Relaxed structures: KHTeOF4

One point defect at a time was put into KHTeOF4: F vacancy (site 3 of 4); Te vacancy; F interstitial. The perfect cell has 32 atoms. Its lattice was held, and the atoms relaxed.

KHTeOF4 (P21), relaxed in HSE06:
{"group": "P2_1", "cell": {"a": 4.987, "b": 7.0, "c": 7.817, "beta": 106.69}, "sites": [["F", "2a", 0.089, 0.5443, 0.6277], ["F", "2a", 0.167, 0.897, 0.0433], ["F", "2a", 0.3477, 0.1994, 0.7847], ["F", "2a", 0.4102, 0.2405, 0.1926], ["H", "2a", 0.2449, 0.9912, 0.3695], ["K", "2a", 0.1679, 0.5371, 0.2918], ["O", "2a", 0.4264, 0.9309, 0.3817], ["Te", "2a", 0.4483, 0.4777, 0.8223]]}

KHTeOF4 (P21), relaxed in PBEsol:
{"group": "P2_1", "cell": {"a": 4.931, "b": 6.859, "c": 7.701, "beta": 106.74}, "sites": [["F", "2a", 0.0772, 0.5461, 0.6336], ["F", "2a", 0.1538, 0.8958, 0.035], ["F", "2a", 0.3521, 0.1879, 0.7927], ["F", "2a", 0.4167, 0.251, 0.1815], ["H", "2a", 0.2359, 0.9912, 0.3639], ["K", "2a", 0.1705, 0.5371, 0.2986], ["O", "2a", 0.4283, 0.9328, 0.3797], ["Te", "2a", 0.4508, 0.4762, 0.8323]]}

KHTeOF4 (P21), relaxed in r2SCAN:
{"group": "P2_1", "cell": {"a": 4.968, "b": 6.824, "c": 7.568, "beta": 105.96}, "sites": [["F", "2a", 0.0866, 0.5556, 0.6321], ["F", "2a", 0.1721, 0.8816, 0.0389], ["F", "2a", 0.3389, 0.1908, 0.7806], ["F", "2a", 0.4013, 0.2438, 0.1791], ["H", "2a", 0.2505, 0.9981, 0.3717], ["K", "2a", 0.168, 0.5397, 0.2907], ["O", "2a", 0.4309, 0.933, 0.3848], ["Te", "2a", 0.4436, 0.4756, 0.8293]]}

KHTeOF4 (P21), relaxed in r2SCAN+D3(BJ):
{"group": "P2_1", "cell": {"a": 4.937, "b": 6.752, "c": 7.489, "beta": 105.75}, "sites": [["F", "2a", 0.0847, 0.5611, 0.6327], ["F", "2a", 0.1724, 0.878, 0.038], ["F", "2a", 0.3377, 0.1872, 0.7789], ["F", "2a", 0.3986, 0.2446, 0.1759], ["H", "2a", 0.2516, 0.0006, 0.3739], ["K", "2a", 0.1665, 0.5388, 0.2911], ["O", "2a", 0.4317, 0.9331, 0.3864], ["Te", "2a", 0.4422, 0.4747, 0.8304]]}

A neutral F vacancy (site 3 of 4) in KHTeOF4 (P21), 32-atom cell, spin-polarized, relaxed in HSE06:
31
Lattice="2.7555 0 7.4825 -4.9873 6.9999 0.0092 -4.9873 -6.9999 0.0092" pbc="T T T"
F -4.185 2.907 0.257
F -4.242 -4.248 0.376
Te -2.616 -3.635 1.346
Te -2.6 3.401 1.345
F -3.367 -1.797 1.394
F -3.367 5.229 1.46
F -2.211 1.45 1.596
F -7.155 1.455 1.746
K -4.824 0.231 2.22
K 0.195 0.315 2.17
H -4.595 3.491 2.729
H -4.556 -3.475 2.805
F -1.247 -3.088 2.757
O -3.732 3.039 2.827
O -3.686 -3.909 2.894
F -6.274 -3.147 2.86
O -3.472 6.599 4.614
O -3.594 -0.716 4.65
H -2.765 -0.207 4.7
H -7.583 0.027 4.734
F -0.963 0.207 4.658
F -5.978 0.531 4.764
K -2.2 -3.39 5.295
K -2.524 3.648 5.299
F 0.09 -2.103 5.879
F -3.99 -5.216 5.985
F -3.665 1.478 6.004
Te 0.401 -0.115 6.115
Te -4.713 -0.308 6.183
F 2.053 -0.571 7.137
F -3.164 -0.992 7.253

A neutral F vacancy (site 3 of 4) in KHTeOF4 (P21), 32-atom cell, spin-polarized, relaxed in PBEsol:
31
Lattice="2.7261 0 7.3701 -4.9314 6.8585 0.0083 -4.9314 -6.8585 0.0083" pbc="T T T"
F -4.18 2.828 0.183
F -4.239 -4.184 0.319
Te -2.562 3.315 1.247
Te -2.57 -3.585 1.257
F -3.257 -1.696 1.278
F -3.311 5.175 1.36
F -2.179 1.338 1.497
F -7.067 1.35 1.705
K -4.759 0.201 2.227
K 0.184 0.307 2.194
H -4.569 3.406 2.65
H -4.537 -3.402 2.718
F -6.087 3.85 2.678
O -3.629 -3.805 2.839
F -6.13 -3.07 2.766
O -3.673 2.963 2.765
O -3.445 6.477 4.549
O -3.563 -0.667 4.609
H -2.695 -0.187 4.711
H -7.47 0.047 4.681
F -1.034 0.217 4.657
F -5.986 0.56 4.728
K -2.167 -3.335 5.164
K -2.476 3.575 5.16
F 0.095 -2.131 5.836
F -3.981 -5.041 5.969
F -3.707 1.543 6.032
Te 0.404 -0.123 6.095
Te -4.697 -0.315 6.162
F 2.097 -0.578 7.077
F -3.124 -1.027 7.212

A neutral F vacancy (site 3 of 4) in KHTeOF4 (P21), 32-atom cell, spin-polarized, relaxed in r2SCAN:
31
Lattice="2.8232 0 7.3012 -4.9679 6.8235 -0.0433 -4.9679 -6.8235 -0.0433" pbc="T T T"
F -4.159 2.711 0.219
F -4.207 -4.236 0.289
Te -2.557 -3.578 1.218
F -3.344 -1.745 1.213
Te -2.546 3.285 1.252
F -3.353 5.107 1.321
F -7.093 1.346 1.649
F -2.156 1.335 1.565
K -4.775 0.24 2.059
K 0.218 0.311 2.109
F -1.193 -2.957 2.615
H -4.488 -3.345 2.681
F -6.191 -3.005 2.693
H -4.522 3.421 2.65
O -3.631 -3.804 2.787
O -3.663 2.961 2.768
O -3.544 -0.645 4.415
O -3.421 6.443 4.434
H -2.717 -0.133 4.499
H -7.531 0.085 4.508
F -0.933 0.277 4.553
F -5.924 0.615 4.593
K -2.158 -3.286 5.116
K -2.42 3.623 5.161
F 0.102 -2.102 5.667
F -3.889 -5.061 5.881
F -3.605 1.48 5.9
Te -4.668 -0.309 5.977
Te 0.425 -0.132 6.003
F -3.085 -1.039 7.003
F 2.079 -0.697 6.995

A neutral F vacancy (site 3 of 4) in KHTeOF4 (P21), 32-atom cell, spin-polarized, relaxed in r2SCAN+D3(BJ):
31
Lattice="2.8239 0 7.2398 -4.9367 6.7524 -0.0553 -4.9367 -6.7524 -0.0553" pbc="T T T"
F -4.124 2.594 0.235
F -4.186 -4.215 0.271
Te -2.535 -3.557 1.194
F -3.319 -1.723 1.163
Te -2.517 3.232 1.24
F -3.382 5.024 1.224
F -7.067 1.296 1.63
F -2.122 1.292 1.595
K -4.756 0.232 2.004
K 0.223 0.284 2.094
F -6.135 -2.899 2.646
F -1.168 -2.916 2.584
H -4.457 -3.283 2.656
H -4.48 3.394 2.651
O -3.609 -3.758 2.763
O -3.617 2.943 2.773
O -3.521 -0.61 4.329
H -2.689 -0.106 4.423
H -7.467 0.132 4.429
O -3.371 6.387 4.375
F -0.924 0.287 4.509
F -5.876 0.705 4.536
K -2.131 -3.24 5.065
K -2.341 3.573 5.136
F 0.134 -2.102 5.597
F -3.858 -4.989 5.832
Te -4.65 -0.305 5.888
F -3.548 1.465 5.884
Te 0.438 -0.136 5.955
F -3.083 -1.103 6.896
F 2.093 -0.704 6.942
